Relaxed structures: SiO2

Biaxial strain was applied to SiO2 in the (0001) plane. Positive strain is tensile. The atoms and the rest of the lattice relaxed, so that the only stress is the imposed one.

SiO2 (P6422), unstable to distortion according to a learned potential, relaxed in PBEsol (VASP):
{"group": "P6_422", "cell": {"a": 5.086, "c": 5.566}, "sites": [["O", "6j", 0.208, 0.416, 0.5], ["Si", "3c", 0, 0.5, "1/3"]]}

SiO2 (P6422), -1.6% biaxial strain in the (0001) plane, relaxed in PBEsol (VASP):
{"group": "P6_422", "cell": {"a": 5.005, "c": 5.672}, "sites": [["O", "6j", 0.2064, 0.4128, 0.5], ["Si", "3c", 0, 0.5, "1/3"]]}

SiO2 (P6422), -0.8% biaxial strain in the (0001) plane, relaxed in PBEsol (VASP):
{"group": "P6_422", "cell": {"a": 5.045, "c": 5.62}, "sites": [["O", "6j", 0.2072, 0.4145, 0.5], ["Si", "3c", 0, 0.5, "1/3"]]}

SiO2 (P6422), +0.8% biaxial strain in the (0001) plane, relaxed in PBEsol (VASP):
{"group": "P6_422", "cell": {"a": 5.127, "c": 5.513}, "sites": [["O", "6j", 0.2087, 0.4174, 0.5], ["Si", "3c", 0, 0.5, "1/3"]]}

SiO2 (P6422), +1.6% biaxial strain in the (0001) plane, relaxed in PBEsol (VASP):
{"group": "P6_422", "cell": {"a": 5.167, "c": 5.458}, "sites": [["O", "6j", 0.2094, 0.4187, 0.5], ["Si", "3c", 0, 0.5, "1/3"]]}

SiO2 (P6422), +1.6% biaxial strain in the (0001) plane, other dimensions held, relaxed in PBEsol (VASP):
{"group": "P6_422", "cell": {"a": 5.167, "c": 5.567}, "sites": [["O", "6j", 0.2107, 0.4215, 0.5], ["Si", "3c", 0, 0.5, "1/3"]]}
